Relaxed structures: HfSnGe2O8

In HfSnGe2O8, one O atom in 32 (next to 2 Ge and 1 Hf) was replaced by N or S. All runs used one cell of 48 atoms, in which the atoms and the lattice relaxed.

HfSnGe2O8 (Cmmm), relaxed in r2SCAN+D3(BJ)-ATM:
{"group": "Cmmm", "cell": {"a": 6.462, "b": 6.575, "c": 6.083}, "sites": [["Ge", "4l", 0, 0.5, 0.2493], ["Hf", "2d", 0, 0, 0.5], ["O", "4i", 0, 0.3152, 0], ["O", "4j", 0, 0.317, 0.5], ["O", "8o", 0.2109, 0, 0.2494], ["Sn", "2a", 0, 0, 0]]}

HfSnGe2O8 (Cmmm), relaxed in HISS:
{"group": "Cmmm", "cell": {"a": 6.422, "b": 6.541, "c": 6.049}, "sites": [["Ge", "4l", 0, 0.5, 0.2486], ["Hf", "2d", 0, 0, 0.5], ["O", "4i", 0, 0.3153, 0], ["O", "4j", 0, 0.3181, 0.5], ["O", "8o", 0.2111, 0, 0.2476], ["Sn", "2a", 0, 0, 0]]}

N substituting for O (next to 2 Ge and 1 Hf) in HfSnGe2O8 (Cmmm), 1 in 32, spin-polarized, relaxed in HSE06:
{"group": "Fmm2", "cell": {"a": 12.157, "b": 12.954, "c": 13.223}, "sites": [["Ge", "8d", 0.1261, 0, 0.5012], ["Ge", "8d", 0.1261, 0, 0.9973], ["Ge", "16e", 0.1256, 0.2499, 0.7506], ["Hf", "4a", 0, 0, 0.2417], ["Hf", "4a", 0, 0, 0.7496], ["Hf", "8c", 0, 0.2489, 0.0008], ["N", "4a", 0, 0, 0.4084], ["O", "4a", 0, 0, 0.0874], ["O", "4a", 0, 0, 0.5943], ["O", "4a", 0, 0, 0.9078], ["O", "8b", 0.25, 0.25, 0.1583], ["O", "8b", 0.25, 0.25, 0.3426], ["O", "8c", 0, 0.2495, 0.1594], ["O", "8c", 0, 0.2498, 0.3418], ["O", "8d", 0.2486, 0, 0.9077], ["O", "8d", 0.2499, 0, 0.5921], ["O", "16e", 0.1252, 0.1456, 0.5006], ["O", "16e", 0.1254, 0.1051, 0.2498], ["O", "16e", 0.1259, 0.1054, 0.7506], ["O", "16e", 0.126, 0.1445, 0.0001], ["Sn", "8b", 0.25, 0.25, 0.0005], ["Sn", "8d", 0.25, 0, 0.2505]]}

N substituting for O (next to 2 Ge and 1 Hf) in HfSnGe2O8 (Cmmm), 1 in 32, spin-polarized, relaxed in PBEsol:
{"group": "Fmm2", "cell": {"a": 12.198, "b": 13.018, "c": 13.246}, "sites": [["Ge", "8d", 0.1253, 0, 0.5007], ["Ge", "8d", 0.1258, 0, 0.9975], ["Ge", "16e", 0.1252, 0.2498, 0.7505], ["Hf", "4a", 0, 0, 0.2426], ["Hf", "4a", 0, 0, 0.7497], ["Hf", "8c", 0, 0.2489, 0.0007], ["N", "4a", 0, 0, 0.4077], ["O", "4a", 0, 0, 0.0882], ["O", "4a", 0, 0, 0.5948], ["O", "4a", 0, 0, 0.9074], ["O", "8b", 0.25, 0.25, 0.1582], ["O", "8b", 0.25, 0.25, 0.3426], ["O", "8c", 0, 0.2494, 0.1588], ["O", "8c", 0, 0.25, 0.8423], ["O", "8d", 0.2487, 0, 0.9076], ["O", "8d", 0.2499, 0, 0.592], ["O", "16e", 0.1243, 0.1458, 0.5006], ["O", "16e", 0.1244, 0.105, 0.25], ["O", "16e", 0.1249, 0.1052, 0.7506], ["O", "16e", 0.1251, 0.1447, 0.0002], ["Sn", "8b", 0.25, 0.25, 0.0004], ["Sn", "8d", 0.25, 0, 0.7503]]}

N substituting for O (next to 2 Ge and 1 Hf) in HfSnGe2O8 (Cmmm), 1 in 32, spin-polarized, relaxed in r2SCAN:
{"group": "Fmm2", "cell": {"a": 12.177, "b": 12.969, "c": 13.232}, "sites": [["Ge", "8d", 0.1258, 0, 0.501], ["Ge", "8d", 0.126, 0, 0.9974], ["Ge", "16e", 0.1254, 0.2498, 0.7506], ["Hf", "4a", 0, 0, 0.2421], ["Hf", "4a", 0, 0, 0.7496], ["Hf", "8c", 0, 0.2489, 0.0008], ["N", "4a", 0, 0, 0.408], ["O", "4a", 0, 0, 0.0878], ["O", "4a", 0, 0, 0.5946], ["O", "4a", 0, 0, 0.9076], ["O", "8b", 0.25, 0.25, 0.1581], ["O", "8b", 0.25, 0.25, 0.3427], ["O", "8c", 0, 0.2495, 0.1591], ["O", "8c", 0, 0.2498, 0.3421], ["O", "8d", 0.2486, 0, 0.9076], ["O", "8d", 0.2499, 0, 0.5922], ["O", "16e", 0.1249, 0.1454, 0.5006], ["O", "16e", 0.1251, 0.1053, 0.2498], ["O", "16e", 0.1255, 0.1055, 0.7506], ["O", "16e", 0.1257, 0.1444, 0.0001], ["Sn", "8b", 0.25, 0.25, 0.0004], ["Sn", "8d", 0.25, 0, 0.7504]]}

N substituting for O (next to 2 Ge and 1 Hf) in HfSnGe2O8 (Cmmm), 1 in 32, spin-polarized, relaxed in r2SCAN+D3(BJ)-ATM:
{"group": "Fmm2", "cell": {"a": 12.163, "b": 12.947, "c": 13.207}, "sites": [["Ge", "8d", 0.1258, 0, 0.501], ["Ge", "8d", 0.126, 0, 0.9974], ["Ge", "16e", 0.1254, 0.2499, 0.7506], ["Hf", "4a", 0, 0, 0.2421], ["Hf", "4a", 0, 0, 0.7496], ["Hf", "8c", 0, 0.2489, 0.0008], ["N", "4a", 0, 0, 0.408], ["O", "4a", 0, 0, 0.0878], ["O", "4a", 0, 0, 0.5946], ["O", "4a", 0, 0, 0.9076], ["O", "8b", 0.25, 0.25, 0.1581], ["O", "8b", 0.25, 0.25, 0.3427], ["O", "8c", 0, 0.2495, 0.1591], ["O", "8c", 0, 0.2498, 0.3421], ["O", "8d", 0.2487, 0, 0.9075], ["O", "8d", 0.2499, 0, 0.5922], ["O", "16e", 0.1249, 0.1454, 0.5006], ["O", "16e", 0.1251, 0.1053, 0.2498], ["O", "16e", 0.1255, 0.1056, 0.7506], ["O", "16e", 0.1257, 0.1443, 0.0001], ["Sn", "8b", 0.25, 0.25, 0.0004], ["Sn", "8d", 0.25, 0, 0.7504]]}

S substituting for O (next to 2 Ge and 1 Hf) in HfSnGe2O8 (Cmmm), 1 in 32, relaxed in HSE06:
{"group": "Fmm2", "cell": {"a": 12.247, "b": 12.908, "c": 13.442}, "sites": [["Ge", "8d", 0.1242, 0, 0.9908], ["Ge", "8d", 0.1351, 0, 0.5117], ["Ge", "16e", 0.1259, 0.25, 0.7501], ["Hf", "4a", 0, 0, 0.2224], ["Hf", "4a", 0, 0, 0.7482], ["Hf", "8c", 0, 0.2467, 0.4991], ["O", "4a", 0, 0, 0.0769], ["O", "4a", 0, 0, 0.5972], ["O", "4a", 0, 0, 0.9034], ["O", "8b", 0.25, 0.25, 0.1603], ["O", "8b", 0.25, 0.25, 0.3433], ["O", "8c", 0, 0.2493, 0.3416], ["O", "8c", 0, 0.2496, 0.1596], ["O", "8d", 0.245, 0, 0.094], ["O", "8d", 0.247, 0, 0.9092], ["O", "16e", 0.1237, 0.1452, 0.9987], ["O", "16e", 0.1252, 0.1042, 0.245], ["O", "16e", 0.1268, 0.1046, 0.751], ["O", "16e", 0.1296, 0.1467, 0.5096], ["S", "4a", 0, 0, 0.4031], ["Sn", "8b", 0.25, 0.25, 0.0024], ["Sn", "8d", 0.2489, 0, 0.2533]]}

S substituting for O (next to 2 Ge and 1 Hf) in HfSnGe2O8 (Cmmm), 1 in 32, relaxed in PBEsol:
{"group": "Fmm2", "cell": {"a": 12.292, "b": 12.964, "c": 13.467}, "sites": [["Ge", "8d", 0.1241, 0, 0.9907], ["Ge", "8d", 0.1344, 0, 0.5118], ["Ge", "16e", 0.1255, 0.25, 0.7502], ["Hf", "4a", 0, 0, 0.2223], ["Hf", "4a", 0, 0, 0.7483], ["Hf", "8c", 0, 0.2467, 0.4991], ["O", "4a", 0, 0, 0.0772], ["O", "4a", 0, 0, 0.5977], ["O", "4a", 0, 0, 0.9027], ["O", "8b", 0.25, 0.25, 0.1603], ["O", "8b", 0.25, 0.25, 0.3435], ["O", "8c", 0, 0.2492, 0.3423], ["O", "8c", 0, 0.2496, 0.159], ["O", "8d", 0.2449, 0, 0.0941], ["O", "8d", 0.2476, 0, 0.9091], ["O", "16e", 0.1228, 0.1454, 0.9986], ["O", "16e", 0.1241, 0.104, 0.2449], ["O", "16e", 0.1259, 0.1043, 0.7511], ["O", "16e", 0.1287, 0.1469, 0.5098], ["S", "4a", 0, 0, 0.4024], ["Sn", "8b", 0.25, 0.25, 0.0024], ["Sn", "8d", 0.2489, 0, 0.2532]]}

S substituting for O (next to 2 Ge and 1 Hf) in HfSnGe2O8 (Cmmm), 1 in 32, relaxed in r2SCAN:
{"group": "Fmm2", "cell": {"a": 12.271, "b": 12.921, "c": 13.45}, "sites": [["Ge", "8d", 0.1241, 0, 0.9909], ["Ge", "8d", 0.1349, 0, 0.5117], ["Ge", "16e", 0.1258, 0.25, 0.7501], ["Hf", "4a", 0, 0, 0.2225], ["Hf", "4a", 0, 0, 0.7484], ["Hf", "8c", 0, 0.2466, 0.4991], ["O", "4a", 0, 0, 0.0772], ["O", "4a", 0, 0, 0.5976], ["O", "4a", 0, 0, 0.9032], ["O", "8b", 0.25, 0.25, 0.1602], ["O", "8b", 0.25, 0.25, 0.3435], ["O", "8c", 0, 0.2492, 0.3419], ["O", "8c", 0, 0.2497, 0.1593], ["O", "8d", 0.2451, 0, 0.0942], ["O", "8d", 0.2472, 0, 0.9091], ["O", "16e", 0.1234, 0.1451, 0.9987], ["O", "16e", 0.1249, 0.1044, 0.2447], ["O", "16e", 0.1265, 0.1047, 0.7511], ["O", "16e", 0.1293, 0.1466, 0.5099], ["S", "4a", 0, 0, 0.4028], ["Sn", "8b", 0.25, 0.25, 0.0024], ["Sn", "8d", 0.2489, 0, 0.2531]]}

S substituting for O (next to 2 Ge and 1 Hf) in HfSnGe2O8 (Cmmm), 1 in 32, relaxed in r2SCAN+D3(BJ)-ATM:
{"group": "Fmm2", "cell": {"a": 12.257, "b": 12.897, "c": 13.423}, "sites": [["Ge", "8d", 0.1241, 0, 0.9909], ["Ge", "8d", 0.1349, 0, 0.5117], ["Ge", "16e", 0.1257, 0.25, 0.7501], ["Hf", "4a", 0, 0, 0.2225], ["Hf", "4a", 0, 0, 0.7484], ["Hf", "8c", 0, 0.2465, 0.4991], ["O", "4a", 0, 0, 0.0772], ["O", "4a", 0, 0, 0.5975], ["O", "4a", 0, 0, 0.9031], ["O", "8b", 0.25, 0.25, 0.1601], ["O", "8b", 0.25, 0.25, 0.3436], ["O", "8c", 0, 0.2493, 0.3419], ["O", "8c", 0, 0.2497, 0.1592], ["O", "8d", 0.245, 0, 0.0943], ["O", "8d", 0.2473, 0, 0.909], ["O", "16e", 0.1234, 0.1451, 0.9986], ["O", "16e", 0.1249, 0.1045, 0.2447], ["O", "16e", 0.1265, 0.1048, 0.751], ["O", "16e", 0.1294, 0.1464, 0.51], ["S", "4a", 0, 0, 0.4027], ["Sn", "8b", 0.25, 0.25, 0.0024], ["Sn", "8d", 0.2489, 0, 0.2531]]}

S substituting for O (next to 2 Ge and 1 Hf) in HfSnGe2O8 (Cmmm), 1 in 32, relaxed in HISS:
{"group": "Fmm2", "cell": {"a": 12.187, "b": 12.819, "c": 13.355}, "sites": [["Ge", "8d", 0.1243, 0, 0.9909], ["Ge", "8d", 0.1353, 0, 0.5116], ["Ge", "16e", 0.1261, 0.25, 0.2501], ["Hf", "4a", 0, 0, 0.2226], ["Hf", "4a", 0, 0, 0.7483], ["Hf", "8c", 0, 0.2466, 0.4993], ["O", "4a", 0, 0, 0.0767], ["O", "4a", 0, 0, 0.5969], ["O", "4a", 0, 0, 0.9036], ["O", "8b", 0.25, 0.25, 0.1602], ["O", "8b", 0.25, 0.25, 0.3435], ["O", "8c", 0, 0.2494, 0.3412], ["O", "8c", 0, 0.2495, 0.1598], ["O", "8d", 0.2451, 0, 0.0942], ["O", "8d", 0.2468, 0, 0.909], ["O", "16e", 0.1243, 0.1449, 0.9987], ["O", "16e", 0.1257, 0.1046, 0.2452], ["O", "16e", 0.1274, 0.1049, 0.7509], ["O", "16e", 0.1303, 0.1463, 0.5096], ["S", "4a", 0, 0, 0.4034], ["Sn", "8b", 0.25, 0.25, 0.0024], ["Sn", "8d", 0.2489, 0, 0.2532]]}
